Computed properties of MgTaNi2 (P4/mmm)

The starting structure is a calculated one from the Alexandria database (agm004152865).

Method
Structure relaxed by r2SCAN in our DFT code. Also run on that structure: the hybrid HSE06 (our DFT code). Relaxed separately: PBEsol (our DFT code) and the machine-learned potential PET-OMat-S.

Computing times, on virtual CPUs of a shared AMD EPYC server
Method | k-points | One run
r2SCAN (our DFT code) | 13×13×7 | 35 s on 1 CPU
r2SCAN (VASP) | 13×13×7 | not given
PBEsol (our DFT code) | 13×13×7 | 25 s on 1 CPU
r2SCAN+rVV10 (our DFT code) | 13×13×7 | 21 s on 1 CPU
HSE06 (our DFT code) | 12×12×7 | 42 s on 6 CPUs
PET-OMat-S | n/a | under 1 s on 1 CPU
PBEsol+DMFT (w2dynamics) | 12×12×6 | not given
One run is the wall time to compute the 4-atom cell from scratch, at fixed geometry with those k-points, plus any analysis of its bands, orbitals and charges, which differs between methods. DMFT's k-points and times are for primitive cells, which can have fewer atoms, and one run covers its bands and all the iterations of its loop.

The properties listed below are for a state with no moment on Ni. The Fermi velocity is from interpolated bands, which at times puts it 10 to 20% too low. HSE06 tends to make a metal's bands too wide and its moments too large, so a GGA is often nearer to measurement. The density of states is a broadened average over interpolated bands, and can be 20% or more from the value at the Fermi level itself.

Structure
The crystal is tetragonal (P4/mmm). Its primitive cell in extended XYZ format, in Å:
4
Lattice="3.0829 0 0 0 3.0829 0 0 0 6.2301" pbc="T T T"
Mg 0 0 0
Ni 1.541 1.541 1.797
Ni 1.541 1.541 4.433
Ta 0 0 3.115

Properties
Property | Method and value
Formation energy (eV/atom) | r2SCAN gives −0.171, PBEsol gives −0.188, PET-OMat-S gives −0.192
Volume per atom (Å³) | r2SCAN gives 14.80, PBEsol gives 14.64, PET-OMat-S gives 15.00
Bulk modulus (GPa) | PBEsol gives 116, PET-OMat-S gives 102
Density of states at E_F (states/eV per atom) | r2SCAN gives 0.50, HSE06 gives 0.30, PBEsol gives 0.57
Shear modulus (GPa) | PBEsol gives 54, PET-OMat-S gives 46
Debye temperature from elasticity (K) | PBEsol gives 329, PET-OMat-S gives 305
Highest phonon at Γ (cm⁻¹) | PBEsol gives 273, PET-OMat-S gives 267
Mean Fermi velocity (10⁵ m/s) | r2SCAN gives 4.3, HSE06 gives 6.5, PBEsol gives 3.8

It has no band gap in r2SCAN, and the states at the Fermi level are mainly Ni d and Ta d. It has none in HSE06 either. The force field EAM has no result, as it relaxes the parent to another structure. Dynamical mean-field theory (PBEsol+DMFT in w2dynamics; U = 8.5 eV and J = 0.93 eV on Ni d) describes the paramagnet at 600 K. Such results depend on U and J. The paramagnet is a Fermi liquid. It has a mass enhancement of 1.2 and no large unscreened d moment.

Stability
At 0 K, PBEsol finds no imaginary vibration at the zone centre.